WHf3S4Se4 (Cm)

WHf3S4Se4 was built from WSn3S4Se4 (R3m; itself made from SnS2 by substitution) by replacing Sn by Hf, then rearranging the Hf and W atoms into a pattern of space group Cm.

How was it computed?
VASP relaxed the cell in r2SCAN, with PBE PAW potentials (S, Se, Hf_pv, W_sv), a 450 eV cutoff, Gaussian smearing of 0.1 eV. A copy was also relaxed with PBEsol (VASP).

Computing times, on virtual CPUs of a shared Intel Xeon server
Method | k-points | One run
r2SCAN (VASP) | 5×5×5 | not given
r2SCAN (GPAW) | 5×5×5 | 50 min on 8 CPUs
PBEsol (VASP) | 5×5×5 | not given
One run is the wall time to compute the 24-atom cell from scratch, at fixed geometry with those k-points, plus any analysis of its bands, orbitals and charges, which differs between methods.

The formation energy's elemental references include the S8 molecule. The density of states is a broadened average over interpolated bands, and can be 20% or more from the value at the Fermi level itself.

Where are the atoms?
Monoclinic, Cm (No. 8), with a = 12.775 Å, b = 7.180 Å, c = 12.731 Å, β = 108.5°
S 2a (0.5716, 0, 0.1862), 2a (0.0578, 0, 0.6905), 2a (0.8081, 0, 0.4306), 2a (0.3164, 0, 0.9381), 4b (0.3111, 0.254, 0.1890), 4b (0.3048, 0.242, 0.6951)
Se 2a (0.8061, 0, 0.9213), 2a (0.3137, 0, 0.4424), 2a (0.5784, 0, 0.6954), 2a (0.0593, 0, 0.1817), 4b (0.0648, 0.237, 0.9352), 4b (0.0587, 0.259, 0.4402)
Hf 2a (0.9334, 0, 0.3120), 2a (0.4412, 0, 0.8051), 4b (0.1866, 0.254, 0.3106), 2a (0.6976, 0, 0.0613), 2a (0.1844, 0, 0.5698)
W 4b (0.1900, 0.199, 0.8127)

What does the calculation predict?
Method | Formation energy (eV/atom) | Volume per atom (Å³) | Density of states within 0.4 eV of E_F (states/eV per atom)
r2SCAN | −1.353 | 23.07 | 0.21
PBEsol | −1.183 | 21.96 | 0.24

It has no band gap in r2SCAN.

What is known of its stability?
At 0 K, the machine-learned potential PET-MAD-S 1.6 finds no imaginary vibration at the zone centre.